Relaxed structures: C5H7Cl2N5

In C5H7Cl2N5, every Cl atom was replaced by F, Br or I. Each began in the structure of C5H7Cl2N5, and the atoms and the lattice relaxed within its symmetry.

C5H7Cl2N5 (Pnma), relaxed in HSE06+D3 (VASP):
{"group": "Pnma", "cell": {"a": 13.376, "b": 6.5, "c": 9.443}, "sites": [["C", "4c", 0.0792, 0.75, 0.2149], ["C", "4c", 0.0809, 0.75, 0.4487], ["C", "4c", 0.1271, 0.75, 0.6719], ["C", "4c", 0.1839, 0.75, 0.4554], ["C", "4c", 0.2387, 0.75, 0.3284], ["Cl", "4c", 0.0613, 0.25, 0.1102], ["Cl", "4c", 0.1971, 0.25, 0.4437], ["H", "4c", 0.0256, 0.25, 0.382], ["H", "4c", 0.0434, 0.75, 0.1118], ["H", "4c", 0.1223, 0.25, 0.9096], ["H", "4c", 0.1238, 0.75, 0.786], ["H", "4c", 0.1273, 0.25, 0.7233], ["H", "4c", 0.216, 0.75, 0.1128], ["H", "4c", 0.2168, 0.25, 0.1332], ["N", "4c", 0.0256, 0.75, 0.3302], ["N", "4c", 0.0478, 0.75, 0.5859], ["N", "4c", 0.1639, 0.25, 0.8178], ["N", "4c", 0.18, 0.75, 0.2116], ["N", "4c", 0.21, 0.75, 0.5956]]}

C5H7Cl2N5 (Pnma), relaxed in rVV10 (our DFT code):
{"group": "Pnma", "cell": {"a": 13.409, "b": 6.382, "c": 9.467}, "sites": [["C", "4c", 0.0786, 0.75, 0.2138], ["C", "4c", 0.0811, 0.75, 0.4494], ["C", "4c", 0.1282, 0.75, 0.674], ["C", "4c", 0.1848, 0.75, 0.4554], ["C", "4c", 0.2397, 0.75, 0.3277], ["Cl", "4c", 0.0586, 0.25, 0.1104], ["Cl", "4c", 0.1956, 0.25, 0.4392], ["H", "4c", 0.026, 0.25, 0.3798], ["H", "4c", 0.0425, 0.75, 0.1105], ["H", "4c", 0.1202, 0.25, 0.9093], ["H", "4c", 0.1248, 0.25, 0.7217], ["H", "4c", 0.1253, 0.75, 0.7884], ["H", "4c", 0.2146, 0.25, 0.1339], ["H", "4c", 0.2162, 0.75, 0.1105], ["N", "4c", 0.025, 0.75, 0.3307], ["N", "4c", 0.048, 0.75, 0.5876], ["N", "4c", 0.1621, 0.25, 0.8167], ["N", "4c", 0.1802, 0.75, 0.21], ["N", "4c", 0.2116, 0.75, 0.5963]]}

C5H7Cl2N5 (Pnma), relaxed in r2SCAN+D3(BJ) (our DFT code):
{"group": "Pnma", "cell": {"a": 13.36, "b": 6.404, "c": 9.417}, "sites": [["C", "4c", 0.0789, 0.75, 0.2154], ["C", "4c", 0.0814, 0.75, 0.4502], ["C", "4c", 0.1283, 0.75, 0.6744], ["C", "4c", 0.1848, 0.75, 0.4564], ["C", "4c", 0.2394, 0.75, 0.3287], ["Cl", "4c", 0.06, 0.25, 0.111], ["Cl", "4c", 0.1965, 0.25, 0.4424], ["H", "4c", 0.0249, 0.25, 0.3789], ["H", "4c", 0.0428, 0.75, 0.1123], ["H", "4c", 0.1208, 0.25, 0.9086], ["H", "4c", 0.1253, 0.75, 0.7886], ["H", "4c", 0.127, 0.25, 0.7214], ["H", "4c", 0.2151, 0.25, 0.1345], ["H", "4c", 0.216, 0.75, 0.1123], ["N", "4c", 0.0255, 0.75, 0.3319], ["N", "4c", 0.0485, 0.75, 0.5882], ["N", "4c", 0.1629, 0.25, 0.8169], ["N", "4c", 0.1799, 0.75, 0.2116], ["N", "4c", 0.2114, 0.75, 0.597]]}

C5H7Cl2N5 (Pnma), relaxed in r2SCAN+D3(BJ)+SOC (our DFT code):
{"group": "Pnma", "cell": {"a": 13.357, "b": 6.406, "c": 9.422}, "sites": [["C", "4c", 0.0786, 0.75, 0.2153], ["C", "4c", 0.0809, 0.75, 0.4499], ["C", "4c", 0.1276, 0.75, 0.6741], ["C", "4c", 0.1843, 0.75, 0.4563], ["C", "4c", 0.239, 0.75, 0.3288], ["Cl", "4c", 0.0605, 0.25, 0.1112], ["Cl", "4c", 0.1971, 0.25, 0.4424], ["H", "4c", 0.0256, 0.25, 0.3794], ["H", "4c", 0.0426, 0.75, 0.1121], ["H", "4c", 0.1212, 0.25, 0.909], ["H", "4c", 0.1245, 0.75, 0.7883], ["H", "4c", 0.1273, 0.25, 0.7218], ["H", "4c", 0.2157, 0.25, 0.1345], ["H", "4c", 0.2158, 0.75, 0.1124], ["N", "4c", 0.025, 0.75, 0.3316], ["N", "4c", 0.0478, 0.75, 0.5878], ["N", "4c", 0.1632, 0.25, 0.8172], ["N", "4c", 0.1797, 0.75, 0.2116], ["N", "4c", 0.2108, 0.75, 0.597]]}

C5H7F2N5 (Pnma), relaxed in rVV10 (our DFT code):
{"group": "Pnma", "cell": {"a": 13.222, "b": 6.055, "c": 8.428}, "sites": [["C", "4c", 0.0866, 0.75, 0.4826], ["C", "4c", 0.0932, 0.75, 0.2181], ["C", "4c", 0.1336, 0.75, 0.7339], ["C", "4c", 0.1919, 0.75, 0.4915], ["C", "4c", 0.2497, 0.75, 0.3507], ["F", "4c", 0.0883, 0.25, 0.1572], ["F", "4c", 0.2016, 0.25, 0.4683], ["H", "4c", 0.0209, 0.25, 0.3088], ["H", "4c", 0.0559, 0.75, 0.1026], ["H", "4c", 0.1072, 0.25, 0.7471], ["H", "4c", 0.113, 0.25, 0.9597], ["H", "4c", 0.1302, 0.75, 0.8618], ["H", "4c", 0.2037, 0.25, 0.1875], ["H", "4c", 0.2478, 0.25, 0.5707], ["N", "4c", 0.0335, 0.75, 0.3455], ["N", "4c", 0.0521, 0.75, 0.6377], ["N", "4c", 0.1492, 0.25, 0.8501], ["N", "4c", 0.1954, 0.75, 0.2134], ["N", "4c", 0.2191, 0.75, 0.6495]]}

C5H7F2N5 (Pnma), relaxed in r2SCAN+D3(BJ) (our DFT code):
{"group": "Pnma", "cell": {"a": 13.126, "b": 6.076, "c": 8.391}, "sites": [["C", "4c", 0.0867, 0.75, 0.4849], ["C", "4c", 0.0928, 0.75, 0.2216], ["C", "4c", 0.1341, 0.75, 0.7353], ["C", "4c", 0.1921, 0.75, 0.4934], ["C", "4c", 0.2494, 0.75, 0.3525], ["F", "4c", 0.0893, 0.25, 0.1598], ["F", "4c", 0.2018, 0.25, 0.4703], ["H", "4c", 0.0206, 0.25, 0.3065], ["H", "4c", 0.0552, 0.75, 0.1065], ["H", "4c", 0.1083, 0.25, 0.7482], ["H", "4c", 0.1133, 0.25, 0.96], ["H", "4c", 0.1308, 0.75, 0.8629], ["H", "4c", 0.2029, 0.25, 0.1881], ["H", "4c", 0.2467, 0.25, 0.5701], ["N", "4c", 0.0333, 0.75, 0.3486], ["N", "4c", 0.0525, 0.75, 0.6398], ["N", "4c", 0.1495, 0.25, 0.8513], ["N", "4c", 0.1949, 0.75, 0.2161], ["N", "4c", 0.2195, 0.75, 0.651]]}

C5H7F2N5 (Pnma), relaxed in r2SCAN+D3(BJ)+SOC (our DFT code):
{"group": "Pnma", "cell": {"a": 13.115, "b": 6.074, "c": 8.41}, "sites": [["C", "4c", 0.0868, 0.75, 0.4847], ["C", "4c", 0.0935, 0.75, 0.222], ["C", "4c", 0.1337, 0.75, 0.7347], ["C", "4c", 0.1923, 0.75, 0.4937], ["C", "4c", 0.2499, 0.75, 0.3534], ["F", "4c", 0.0895, 0.25, 0.1609], ["F", "4c", 0.2022, 0.25, 0.4703], ["H", "4c", 0.021, 0.25, 0.3077], ["H", "4c", 0.0561, 0.75, 0.107], ["H", "4c", 0.1075, 0.25, 0.75], ["H", "4c", 0.1129, 0.25, 0.9613], ["H", "4c", 0.1301, 0.75, 0.862], ["H", "4c", 0.2031, 0.25, 0.1884], ["H", "4c", 0.2463, 0.25, 0.5707], ["N", "4c", 0.0336, 0.75, 0.3484], ["N", "4c", 0.0522, 0.75, 0.639], ["N", "4c", 0.1489, 0.25, 0.8527], ["N", "4c", 0.1957, 0.75, 0.217], ["N", "4c", 0.2193, 0.75, 0.6511]]}

C5H7Br2N5 (Pnma), relaxed in rVV10 (our DFT code):
{"group": "Pnma", "cell": {"a": 13.526, "b": 6.606, "c": 9.909}, "sites": [["Br", "4c", 0.0516, 0.25, 0.1087], ["Br", "4c", 0.2008, 0.25, 0.4356], ["C", "4c", 0.0772, 0.75, 0.2194], ["C", "4c", 0.0809, 0.75, 0.4442], ["C", "4c", 0.1287, 0.75, 0.6584], ["C", "4c", 0.1839, 0.75, 0.449], ["C", "4c", 0.2379, 0.75, 0.3265], ["H", "4c", 0.0246, 0.25, 0.3922], ["H", "4c", 0.0413, 0.75, 0.1207], ["H", "4c", 0.1222, 0.25, 0.9017], ["H", "4c", 0.1265, 0.75, 0.768], ["H", "4c", 0.1287, 0.25, 0.7232], ["H", "4c", 0.2121, 0.75, 0.1192], ["H", "4c", 0.2157, 0.25, 0.1193], ["N", "4c", 0.0245, 0.75, 0.3315], ["N", "4c", 0.0488, 0.75, 0.5766], ["N", "4c", 0.1648, 0.25, 0.8145], ["N", "4c", 0.178, 0.75, 0.215], ["N", "4c", 0.211, 0.75, 0.5834]]}

C5H7Br2N5 (Pnma), relaxed in r2SCAN+D3(BJ) (our DFT code):
{"group": "Pnma", "cell": {"a": 13.483, "b": 6.64, "c": 9.848}, "sites": [["Br", "4c", 0.0535, 0.25, 0.1097], ["Br", "4c", 0.2008, 0.25, 0.439], ["C", "4c", 0.0779, 0.75, 0.2204], ["C", "4c", 0.0814, 0.75, 0.4446], ["C", "4c", 0.1287, 0.75, 0.6588], ["C", "4c", 0.1841, 0.75, 0.4498], ["C", "4c", 0.2378, 0.75, 0.3274], ["H", "4c", 0.0235, 0.25, 0.392], ["H", "4c", 0.0422, 0.75, 0.1216], ["H", "4c", 0.1228, 0.25, 0.9016], ["H", "4c", 0.1261, 0.75, 0.7683], ["H", "4c", 0.1305, 0.25, 0.7233], ["H", "4c", 0.2124, 0.75, 0.1207], ["H", "4c", 0.2164, 0.25, 0.1202], ["N", "4c", 0.0253, 0.75, 0.3321], ["N", "4c", 0.0494, 0.75, 0.5769], ["N", "4c", 0.1653, 0.25, 0.815], ["N", "4c", 0.1781, 0.75, 0.2162], ["N", "4c", 0.2107, 0.75, 0.5843]]}

C5H7Br2N5 (Pnma), relaxed in r2SCAN+D3(BJ)+SOC (our DFT code):
{"group": "Pnma", "cell": {"a": 13.501, "b": 6.642, "c": 9.837}, "sites": [["Br", "4c", 0.0542, 0.25, 0.1095], ["Br", "4c", 0.2008, 0.25, 0.4393], ["C", "4c", 0.0772, 0.75, 0.2203], ["C", "4c", 0.081, 0.75, 0.4447], ["C", "4c", 0.1285, 0.75, 0.6591], ["C", "4c", 0.1835, 0.75, 0.4498], ["C", "4c", 0.237, 0.75, 0.3271], ["H", "4c", 0.0236, 0.25, 0.3915], ["H", "4c", 0.0415, 0.75, 0.1215], ["H", "4c", 0.1236, 0.25, 0.9011], ["H", "4c", 0.126, 0.75, 0.7687], ["H", "4c", 0.1316, 0.25, 0.7225], ["H", "4c", 0.2115, 0.75, 0.1203], ["H", "4c", 0.2169, 0.25, 0.1201], ["N", "4c", 0.0248, 0.75, 0.3322], ["N", "4c", 0.0491, 0.75, 0.5772], ["N", "4c", 0.1662, 0.25, 0.8144], ["N", "4c", 0.1773, 0.75, 0.2159], ["N", "4c", 0.2103, 0.75, 0.5843]]}

C5H7I2N5 (Pnma), relaxed in rVV10 (our DFT code):
{"group": "Pnma", "cell": {"a": 13.641, "b": 6.963, "c": 10.646}, "sites": [["C", "4c", 0.076, 0.75, 0.2241], ["C", "4c", 0.0787, 0.75, 0.4331], ["C", "4c", 0.1252, 0.75, 0.633], ["C", "4c", 0.181, 0.75, 0.4385], ["C", "4c", 0.2352, 0.75, 0.325], ["H", "4c", 0.0272, 0.25, 0.4162], ["H", "4c", 0.0414, 0.75, 0.1316], ["H", "4c", 0.1221, 0.75, 0.7351], ["H", "4c", 0.1261, 0.25, 0.896], ["H", "4c", 0.1317, 0.25, 0.7304], ["H", "4c", 0.2093, 0.75, 0.1317], ["H", "4c", 0.2207, 0.25, 0.0986], ["I", "4c", 0.0444, 0.25, 0.1089], ["I", "4c", 0.2121, 0.25, 0.4328], ["N", "4c", 0.023, 0.75, 0.3279], ["N", "4c", 0.0463, 0.75, 0.5562], ["N", "4c", 0.1681, 0.25, 0.8149], ["N", "4c", 0.1761, 0.75, 0.2211], ["N", "4c", 0.207, 0.75, 0.5639]]}

C5H7I2N5 (Pnma), relaxed in r2SCAN+D3(BJ) (our DFT code):
{"group": "Pnma", "cell": {"a": 13.776, "b": 7.025, "c": 10.477}, "sites": [["C", "4c", 0.0733, 0.75, 0.2283], ["C", "4c", 0.0792, 0.75, 0.4386], ["C", "4c", 0.1278, 0.75, 0.6391], ["C", "4c", 0.1798, 0.75, 0.4417], ["C", "4c", 0.2312, 0.75, 0.3256], ["H", "4c", 0.022, 0.25, 0.4063], ["H", "4c", 0.0376, 0.75, 0.1359], ["H", "4c", 0.1263, 0.75, 0.7423], ["H", "4c", 0.1307, 0.25, 0.8911], ["H", "4c", 0.1419, 0.25, 0.7241], ["H", "4c", 0.2032, 0.75, 0.1321], ["H", "4c", 0.2214, 0.25, 0.1008], ["I", "4c", 0.0482, 0.25, 0.1077], ["I", "4c", 0.2086, 0.25, 0.4396], ["N", "4c", 0.0228, 0.75, 0.3341], ["N", "4c", 0.0493, 0.75, 0.5636], ["N", "4c", 0.1714, 0.75, 0.2226], ["N", "4c", 0.174, 0.25, 0.8115], ["N", "4c", 0.2071, 0.75, 0.5676]]}

C5H7I2N5 (Pnma), relaxed in r2SCAN+D3(BJ)+SOC (our DFT code):
{"group": "Pnma", "cell": {"a": 13.777, "b": 7.025, "c": 10.48}, "sites": [["C", "4c", 0.0729, 0.75, 0.228], ["C", "4c", 0.0788, 0.75, 0.4383], ["C", "4c", 0.1273, 0.75, 0.6388], ["C", "4c", 0.1794, 0.75, 0.4414], ["C", "4c", 0.2309, 0.75, 0.3254], ["H", "4c", 0.0224, 0.25, 0.4067], ["H", "4c", 0.0373, 0.75, 0.1356], ["H", "4c", 0.1258, 0.75, 0.7419], ["H", "4c", 0.1311, 0.25, 0.8909], ["H", "4c", 0.1423, 0.25, 0.724], ["H", "4c", 0.2029, 0.75, 0.1319], ["H", "4c", 0.2218, 0.25, 0.1006], ["I", "4c", 0.0486, 0.25, 0.1078], ["I", "4c", 0.2089, 0.25, 0.4392], ["N", "4c", 0.0225, 0.75, 0.3338], ["N", "4c", 0.0488, 0.75, 0.5632], ["N", "4c", 0.171, 0.75, 0.2224], ["N", "4c", 0.1744, 0.25, 0.8113], ["N", "4c", 0.2067, 0.75, 0.5673]]}

C5H7Br2N5 (Pnma), held on the lattice of C5H7Cl2N5, relaxed in HSE06+D3 (VASP):
{"group": "Pnma", "cell": {"a": 13.362, "b": 6.506, "c": 9.461}, "sites": [["Br", "4c", 0.0546, 0.25, 0.1059], ["Br", "4c", 0.2001, 0.25, 0.4344], ["C", "4c", 0.0712, 0.75, 0.2179], ["C", "4c", 0.078, 0.75, 0.4503], ["C", "4c", 0.1285, 0.75, 0.6708], ["C", "4c", 0.1812, 0.75, 0.4528], ["C", "4c", 0.2334, 0.75, 0.324], ["H", "4c", 0.025, 0.25, 0.377], ["H", "4c", 0.034, 0.75, 0.1161], ["H", "4c", 0.1258, 0.25, 0.8972], ["H", "4c", 0.1278, 0.75, 0.7847], ["H", "4c", 0.1354, 0.25, 0.7121], ["H", "4c", 0.2052, 0.75, 0.1113], ["H", "4c", 0.2168, 0.25, 0.1274], ["N", "4c", 0.02, 0.75, 0.335], ["N", "4c", 0.0477, 0.75, 0.588], ["N", "4c", 0.1695, 0.25, 0.8082], ["N", "4c", 0.1718, 0.75, 0.2108], ["N", "4c", 0.2098, 0.75, 0.5915]]}

C5H7Br2N5 (Pnma), held on the lattice of C5H7Cl2N5, relaxed in rVV10 (our DFT code):
{"group": "Pnma", "cell": {"a": 13.411, "b": 6.383, "c": 9.467}, "sites": [["Br", "4c", 0.0519, 0.25, 0.1052], ["Br", "4c", 0.1976, 0.25, 0.4331], ["C", "4c", 0.0702, 0.75, 0.2183], ["C", "4c", 0.0787, 0.75, 0.4525], ["C", "4c", 0.1309, 0.75, 0.6741], ["C", "4c", 0.1825, 0.75, 0.4534], ["C", "4c", 0.2341, 0.75, 0.3233], ["H", "4c", 0.024, 0.25, 0.3723], ["H", "4c", 0.0323, 0.75, 0.1165], ["H", "4c", 0.1239, 0.25, 0.8956], ["H", "4c", 0.1312, 0.75, 0.7885], ["H", "4c", 0.1342, 0.25, 0.7087], ["H", "4c", 0.2044, 0.75, 0.1089], ["H", "4c", 0.2136, 0.25, 0.128], ["N", "4c", 0.0193, 0.75, 0.3374], ["N", "4c", 0.049, 0.75, 0.5917], ["N", "4c", 0.1682, 0.25, 0.8061], ["N", "4c", 0.1714, 0.75, 0.2097], ["N", "4c", 0.2122, 0.75, 0.5927]]}

C5H7Br2N5 (Pnma), held on the lattice of C5H7Cl2N5, relaxed in r2SCAN+D3(BJ) (our DFT code):
{"group": "Pnma", "cell": {"a": 13.367, "b": 6.406, "c": 9.412}, "sites": [["Br", "4c", 0.0536, 0.25, 0.1054], ["Br", "4c", 0.1982, 0.25, 0.4351], ["C", "4c", 0.0705, 0.75, 0.219], ["C", "4c", 0.0788, 0.75, 0.4526], ["C", "4c", 0.1305, 0.75, 0.6743], ["C", "4c", 0.1823, 0.75, 0.4541], ["C", "4c", 0.2337, 0.75, 0.3241], ["H", "4c", 0.0234, 0.25, 0.3723], ["H", "4c", 0.0328, 0.75, 0.1172], ["H", "4c", 0.1246, 0.25, 0.8952], ["H", "4c", 0.1304, 0.75, 0.7886], ["H", "4c", 0.1363, 0.25, 0.7087], ["H", "4c", 0.2045, 0.75, 0.1103], ["H", "4c", 0.2147, 0.25, 0.1287], ["N", "4c", 0.0198, 0.75, 0.3377], ["N", "4c", 0.0491, 0.75, 0.5916], ["N", "4c", 0.1691, 0.25, 0.8063], ["N", "4c", 0.1712, 0.75, 0.2107], ["N", "4c", 0.2116, 0.75, 0.5934]]}

C5H7Br2N5 (Pnma), held on the lattice of C5H7Cl2N5, relaxed in r2SCAN+D3(BJ)+SOC (our DFT code):
{"group": "Pnma", "cell": {"a": 13.36, "b": 6.405, "c": 9.42}, "sites": [["Br", "4c", 0.0542, 0.25, 0.1054], ["Br", "4c", 0.199, 0.25, 0.435], ["C", "4c", 0.0699, 0.75, 0.2191], ["C", "4c", 0.0781, 0.75, 0.4525], ["C", "4c", 0.1298, 0.75, 0.674], ["C", "4c", 0.1816, 0.75, 0.454], ["C", "4c", 0.2331, 0.75, 0.3241], ["H", "4c", 0.0242, 0.25, 0.3727], ["H", "4c", 0.0322, 0.75, 0.1173], ["H", "4c", 0.1252, 0.25, 0.8953], ["H", "4c", 0.1297, 0.75, 0.7882], ["H", "4c", 0.1368, 0.25, 0.7089], ["H", "4c", 0.2039, 0.75, 0.1104], ["H", "4c", 0.2152, 0.25, 0.1285], ["N", "4c", 0.0191, 0.75, 0.3376], ["N", "4c", 0.0484, 0.75, 0.5914], ["N", "4c", 0.1696, 0.25, 0.8064], ["N", "4c", 0.1707, 0.75, 0.2108], ["N", "4c", 0.211, 0.75, 0.5932]]}
